Pt8Ni2ZnHg (I4/mmm)

This crystal was derived from Pt4NiZn (P4/mmm) by replacing 50% of the Zn by Hg in an ordered pattern.

The geometry is from r2SCAN (500 eV cutoff) under symmetry constraints. Values from the hybrid HSE06 follow a separate relaxation.

Computing times, on virtual CPUs of a shared AMD EPYC server
Method | k-points | One run
r2SCAN | 8×8×8 | 3 min on 2 CPUs
r2SCAN (second run) | 8×8×8 | 86 s on 2 CPUs
HSE06 | 8×8×8 | 3.4 min on 16 CPUs
HISS | 8×8×8 | 3.5 min on 16 CPUs
PBEsol+DMFT (w2dynamics) | 10×10×10 | not given
One run is the wall time to compute the 12-atom cell from scratch, at fixed geometry with those k-points, plus any analysis of its bands, orbitals and charges, which differs between methods. DMFT's k-points and times are for primitive cells, which can have fewer atoms, and one run covers its bands and all the iterations of its loop.

r2SCAN tends to overstate a metal's moments. HSE06 tends to make a metal's bands too wide and its moments too large, so a GGA is often nearer to measurement. Bulk Pt8Ni2ZnHg was computed with parallel spins. At its relaxed geometry under PBEsol, the lower of two antiparallel starts ends about 20 meV per magnetic atom higher, and no other order was tried. That test may not hold for r2SCAN, which finds much larger moments.

The crystal is tetragonal (I4/mmm). Its primitive cell in POSCAR format:
Pt8Ni2ZnHg
1.0
-2.7837 2.7837 0
-2.7837 -2.7837 0
2.7837 0 11.425
Ni Hg Zn Pt
2 1 1 8
Direct
0 0 0
0.5 0.5 0
0.25 0.75 0.5
0.75 0.25 0.5
0.1627 0.1627 0.3253
0.6627 0.6627 0.3253
0.3373 0.3373 0.6747
0.8373 0.8373 0.6747
0.0742 0.5742 0.1483
0.5736 0.0736 0.1471
0.4258 0.9258 0.8517
0.9264 0.4264 0.8529

At 0 K, r2SCAN finds no imaginary vibration at the zone centre, though the machine-learned potential SevenNet-0 finds it unstable, with imaginary vibration in a supercell of 48 atoms (down to 46i cm⁻¹). Its r2SCAN energy of mixing from Pt4NiZn and Pt4NiHg in the P4/mmm structure is +14 meV/atom.

Method | Formation energy (eV/atom) | Spin moment per atom (μB) | Volume per atom (Å³)
r2SCAN | −0.146 | 0.29 | 14.76
HSE06 | −0.275 | 0.30 | 14.85

It has no band gap in r2SCAN, and the states at the Fermi level are mainly Pt d and Ni d. It has none in HSE06 or HISS either. The machine-learned potential SevenNet-0 disagrees on the formation energy, giving −0.017 eV/atom. Dynamical mean-field theory (PBEsol+DMFT in w2dynamics; U = 8.5 eV and J = 0.93 eV on Ni d) describes the paramagnet at 600 K. Such results depend on U and J. The paramagnet is a Fermi liquid. It has a mass enhancement of 1.4 and no large unscreened d moment.